Relaxed structures: CoBr2

Biaxial strain was applied to a sheet of CoBr2 in its plane. Positive strain is tensile. Only the atoms relaxed in the strained cells.

A sheet of CoBr2, spin-polarized, relaxed in PBEsol (VASP):
3
Lattice="3.6189 0 0 -1.8094 3.134 0 0 0 16.0637" pbc="T T F"
Br 1.809 1.045 6.608
Co 0 0 8.032
Br 0 2.089 9.455

A sheet of CoBr2, -1.5% biaxial strain in its plane, spin-polarized, relaxed in PBEsol (VASP):
3
Lattice="3.5648 0 0 -1.7824 3.0872 0 0 0 16.0637" pbc="T T F"
Br 1.782 1.029 6.585
Co 0 0 8.032
Br 0 2.058 9.479

A sheet of CoBr2, +1.5% biaxial strain in its plane, spin-polarized, relaxed in PBEsol (VASP):
3
Lattice="3.6734 0 0 -1.8367 3.1812 0 0 0 16.0637" pbc="T T F"
Br 1.837 1.06 6.63
Co 0 0 8.032
Br 0 2.121 9.434

A sheet of CoBr2, +3% biaxial strain in its plane, spin-polarized, relaxed in PBEsol (VASP):
3
Lattice="3.7276 0 0 -1.8638 3.2282 0 0 0 16.0637" pbc="T T F"
Br 1.864 1.076 6.653
Co 0 0 8.032
Br 0 2.152 9.411
